MoRe (Cmm2)

The starting structure is that of Mo (Im-3m), with 1/2 of the Mo replaced by Re in one ordered arrangement.

We optimised the atoms and lattice with plane-wave PBE in VASP, keeping the symmetry. We then ran r2SCAN (VASP) on the result. For comparison we relaxed it with the machine-learned potential PET-OMAD-S.

Computing times, on virtual CPUs of a shared server
Method | k-points | Work | Runs | Total CPU time
PBE (VASP) | 15×15×3 | 4 cells of 6 atoms, relaxed | 16 | 78 min
r2SCAN (VASP) | 15×15×3 | 2 cells of 6 atoms, fixed geometry | 5 | 52 min
PET-OMAD-S | n/a | 4 cells of 6 atoms, relaxed, some with phonons | 46 | 1.6 min
This crystal was computed as one of a series. A total includes any relaxation, mostly from another method's geometry, and further runs for band edges, spin states, other properties or references, whose cells and meshes can differ.

A machine-learned potential finds that this structure, once disturbed, distorts and gains at least 37 meV per atom. The density of states is a broadened average over interpolated bands, and can be 20% or more from the value at the Fermi level itself. The k-mesh alone can make changes of about 3% in the density of states, so its trend here is hardly resolved.

The crystal is orthorhombic, Cmm2 (No. 35), with a = 3.136 Å, b = 4.425 Å, c = 13.319 Å. Its sites are Mo 2a (0, 0, 0.9992), 2a (0, 0, 0.6659), 2b (0, 1/2, 0.1681); Re 2b (0, 1/2, 0.8324), 2b (0, 1/2, 0.4998), 2a (0, 0, 0.3346).

Property | PBE | PET-OMAD-S | r2SCAN
Formation energy (eV/atom) | 0.119 | 0.123 | n/a
Volume per atom (Å³) | 15.40 | 14.98 | n/a
Density of states at E_F (states/eV per atom) | 0.93 | n/a | 0.84

It has no band gap in PBE, and the states at the Fermi level are mainly Re d and Mo d.

At 0 K, PET-OMAD-S finds it unstable, with imaginary vibration at the zone centre (down to 28i cm⁻¹). In PBE it is unstable against its elements.